Relaxed structures: CaMgF4

The outermost plane of F on both faces of a (001) film of CaMgF4 was replaced by H, Cl or Br. The film has 24 atoms in its cell. They relaxed, at the in-plane lattice that an earlier step gave it.

A (001) film of CaMgF4, about 8 Å thick (on the ordered crystal's own axes), relaxed in PBEsol:
24
Lattice="6.4278 0 0 -2.7061 5.8304 0 0 0 19.6553" pbc="T T F"
F 0.509 4.999 6.353
F 0.38 0.394 6.908
Ca 0.139 2.907 6.993
F 2.373 3.484 7
F 4.639 1.648 7.113
Mg 2.199 5.524 7.086
F -1.198 3.979 8.436
Mg 1.121 0.03 8.742
Ca 3.447 2.637 8.778
F 0.903 2.074 8.919
F 2.875 5.148 8.91
F 3.018 0.427 9.116
F 4.939 1.968 10.539
F 0.626 0.321 10.737
F 2.375 3.078 10.746
Mg 0.409 2.365 10.913
Ca 1.804 5.589 10.878
F 0.021 4.246 11.219
F 3.318 0.748 12.542
Mg 3.052 2.702 12.569
F 1.149 2.001 12.748
F 2.878 4.742 12.656
Ca -1.316 5.319 12.662
F 4.742 3.227 13.303

A (001) film of CaMgF4, about 8 Å thick (on the ordered crystal's own axes), with H for the outermost F, relaxed in PBEsol:
24
Lattice="6.4278 0 0 -2.7061 5.8304 0 0 0 19.951" pbc="T T F"
H 0.551 5.039 6.458
F 0.386 0.404 7.053
Ca 0.146 2.871 7.144
F 2.341 3.466 7.149
Mg 2.183 5.52 7.217
F 4.644 1.656 7.28
F -1.184 3.986 8.558
Mg 1.121 0.03 8.889
Ca 3.448 2.645 8.933
F 2.883 5.137 9.046
F 0.905 2.075 9.073
F 3.013 0.432 9.281
F 4.944 1.963 10.67
F 0.624 0.321 10.878
F 2.368 3.089 10.905
Ca 1.803 5.581 11.018
Mg 0.409 2.365 11.062
F 0.007 4.24 11.394
F 3.313 0.739 12.671
Mg 3.067 2.705 12.734
F 2.909 4.76 12.802
Ca -1.323 5.355 12.807
F 1.143 1.992 12.898
H 4.7 3.187 13.493

A (001) film of CaMgF4, about 8 Å thick (on the ordered crystal's own axes), with Cl for the outermost F, relaxed in PBEsol:
24
Lattice="6.4278 0 0 -2.7061 5.8304 0 0 0 19.951" pbc="T T F"
Cl 0.401 5.128 5.734
F 0.404 0.415 7.056
Ca 0.122 2.787 7.081
F 2.281 3.518 7.231
Mg 2.268 5.521 7.179
F 4.626 1.621 7.32
F -1.175 3.983 8.519
Mg 1.127 0.024 8.911
Ca 3.451 2.645 8.947
F 0.887 2.06 9.063
F 2.905 5.164 9.051
F 3.023 0.413 9.257
F 4.934 1.982 10.694
F 0.643 0.335 10.889
F 2.346 3.062 10.9
Mg 0.402 2.371 11.04
Ca 1.8 5.581 11.004
F -0.002 4.243 11.432
F 3.331 0.774 12.631
F 2.97 4.708 12.72
Mg 2.983 2.705 12.772
F 1.125 1.981 12.895
Ca -1.299 5.439 12.87
Cl 4.85 3.098 14.217

A (001) film of CaMgF4, about 8 Å thick (on the ordered crystal's own axes), with Br for the outermost F, relaxed in PBEsol:
24
Lattice="6.4278 0 0 -2.7061 5.8304 0 0 0 19.951" pbc="T T F"
Br 0.399 5.147 5.489
F 0.419 0.413 7.059
Ca 0.118 2.764 7.067
F 2.26 3.523 7.241
Mg 2.291 5.516 7.164
F 4.626 1.607 7.335
F -1.171 3.982 8.502
Mg 1.13 0.021 8.92
Ca 3.449 2.645 8.95
F 2.912 5.161 9.049
F 0.886 2.058 9.06
F 3.022 0.411 9.265
F 4.935 1.985 10.686
F 0.643 0.338 10.891
F 2.338 3.065 10.902
Mg 0.4 2.375 11.031
Ca 1.802 5.581 11.001
F -0.006 4.244 11.449
F 3.331 0.788 12.616
F 2.99 4.703 12.71
Mg 2.96 2.71 12.787
F 1.11 1.982 12.893
Ca -1.295 5.462 12.884
Br 4.851 3.079 14.462
